Relaxed structures: Ba2TiTaO6

Biaxial strain was applied to Ba2TiTaO6 in the (001) plane. Positive strain is tensile. The atoms and the rest of the lattice relaxed, so that the only stress is the imposed one.

Ba2TiTaO6 (P4/mmm), -0.5% biaxial strain in the (001) plane, relaxed in PBEsol (Quantum ESPRESSO):
{"group": "P4/mmm", "cell": {"a": 4.013, "c": 8.1}, "sites": [["Ba", "2h", 0.5, 0.5, 0.2633], ["O", "2e", 0, 0.5, 0.5], ["O", "2f", 0, 0.5, 0], ["O", "2g", 0, 0, 0.2478], ["Ta", "1a", 0, 0, 0], ["Ti", "1b", 0, 0, 0.5]]}

Ba2TiTaO6 (P4/mmm), +0.5% biaxial strain in the (001) plane, relaxed in PBEsol (Quantum ESPRESSO):
{"group": "P4/mmm", "cell": {"a": 4.053, "c": 8.048}, "sites": [["Ba", "2h", 0.5, 0.5, 0.2632], ["O", "2e", 0, 0.5, 0.5], ["O", "2f", 0, 0.5, 0], ["O", "2g", 0, 0, 0.2482], ["Ta", "1a", 0, 0, 0], ["Ti", "1b", 0, 0, 0.5]]}

Ba2TiTaO6 (P4/mmm), +1% biaxial strain in the (001) plane, relaxed in PBEsol (Quantum ESPRESSO):
{"group": "P4/mmm", "cell": {"a": 4.073, "c": 8.024}, "sites": [["Ba", "2h", 0.5, 0.5, 0.2631], ["O", "2e", 0, 0.5, 0.5], ["O", "2f", 0, 0.5, 0], ["O", "2g", 0, 0, 0.2484], ["Ta", "1a", 0, 0, 0], ["Ti", "1b", 0, 0, 0.5]]}

Ba2TiTaO6 (P4/mmm), +1% biaxial strain in the (001) plane, other dimensions held, relaxed in PBEsol (Quantum ESPRESSO):
{"group": "P4/mmm", "cell": {"a": 4.073, "c": 8.074}, "sites": [["Ba", "2h", 0.5, 0.5, 0.2633], ["O", "2e", 0, 0.5, 0.5], ["O", "2f", 0, 0.5, 0], ["O", "2g", 0, 0, 0.2478], ["Ta", "1a", 0, 0, 0], ["Ti", "1b", 0, 0, 0.5]]}
